Relaxed structures: TaMo5N6

A uniaxial stress strained TaMo5N6 along [010]. Positive strain is tensile. Indices refer to the conventional cell of the ordered crystal (C2/m). On the hexagonal axes of the simpler crystal in which Mo and Ta aren't told apart, [010] is of the type <11-20>. The atoms and the rest of the lattice relaxed, so that the only stress is the imposed one.

TaMo5N6 (C2/m), unstable to distortion according to a learned potential, relaxed in PBEsol (VASP):
{"group": "C2/m", "cell": {"a": 12.374, "b": 2.845, "c": 7.519, "beta": 115.64}, "sites": [["Mo", "2b", 0, 0.5, 0], ["Mo", "4i", 0.1677, 0, 0.3341], ["Mo", "4i", 0.1699, 0.5, 0.8409], ["N", "4i", 0.0284, 0, 0.8066], ["N", "4i", 0.1384, 0.5, 0.5281], ["N", "4i", 0.1934, 0.5, 0.1405], ["Ta", "2c", 0, 0, 0.5]]}

TaMo5N6 (C2/m), -2.4% uniaxial strain along [010], relaxed in PBEsol (VASP):
{"group": "C2/m", "cell": {"a": 12.436, "b": 2.777, "c": 7.561, "beta": 115.47}, "sites": [["Mo", "2b", 0, 0.5, 0], ["Mo", "4i", 0.1678, 0, 0.3346], ["Mo", "4i", 0.17, 0.5, 0.8411], ["N", "4i", 0.0271, 0, 0.8038], ["N", "4i", 0.1404, 0.5, 0.5314], ["N", "4i", 0.192, 0.5, 0.1377], ["Ta", "2c", 0, 0, 0.5]]}

TaMo5N6 (C2/m), -1.2% uniaxial strain along [010], relaxed in PBEsol (VASP):
{"group": "C2/m", "cell": {"a": 12.406, "b": 2.811, "c": 7.54, "beta": 115.55}, "sites": [["Mo", "2b", 0, 0.5, 0], ["Mo", "4i", 0.1678, 0, 0.3344], ["Mo", "4i", 0.1699, 0.5, 0.841], ["N", "4i", 0.0278, 0, 0.8052], ["N", "4i", 0.1394, 0.5, 0.5298], ["N", "4i", 0.1927, 0.5, 0.1391], ["Ta", "2c", 0, 0, 0.5]]}

TaMo5N6 (C2/m), +1.2% uniaxial strain along [010], relaxed in PBEsol (VASP):
{"group": "C2/m", "cell": {"a": 12.34, "b": 2.879, "c": 7.498, "beta": 115.74}, "sites": [["Mo", "2b", 0, 0.5, 0], ["Mo", "4i", 0.1676, 0, 0.3338], ["Mo", "4i", 0.1697, 0.5, 0.8406], ["N", "4i", 0.029, 0, 0.8079], ["N", "4i", 0.1375, 0.5, 0.5265], ["N", "4i", 0.1942, 0.5, 0.1418], ["Ta", "2c", 0, 0, 0.5]]}

TaMo5N6 (C2/m), +2.4% uniaxial strain along [010], relaxed in PBEsol (VASP):
{"group": "C2/m", "cell": {"a": 12.306, "b": 2.913, "c": 7.477, "beta": 115.83}, "sites": [["Mo", "2b", 0, 0.5, 0], ["Mo", "4i", 0.1675, 0, 0.3334], ["Mo", "4i", 0.1696, 0.5, 0.8403], ["N", "4i", 0.0296, 0, 0.8092], ["N", "4i", 0.1366, 0.5, 0.5251], ["N", "4i", 0.1949, 0.5, 0.1432], ["Ta", "2c", 0, 0, 0.5]]}

TaMo5N6 (C2/m), +2.4% uniaxial strain along [010], other dimensions held, relaxed in PBEsol (VASP):
{"group": "C2/m", "cell": {"a": 12.374, "b": 2.913, "c": 7.519, "beta": 115.64}, "sites": [["Mo", "2b", 0, 0.5, 0], ["Mo", "4i", 0.1676, 0, 0.3336], ["Mo", "4i", 0.1698, 0.5, 0.8408], ["N", "4i", 0.0292, 0, 0.8084], ["N", "4i", 0.1369, 0.5, 0.5259], ["N", "4i", 0.1944, 0.5, 0.1424], ["Ta", "2c", 0, 0, 0.5]]}
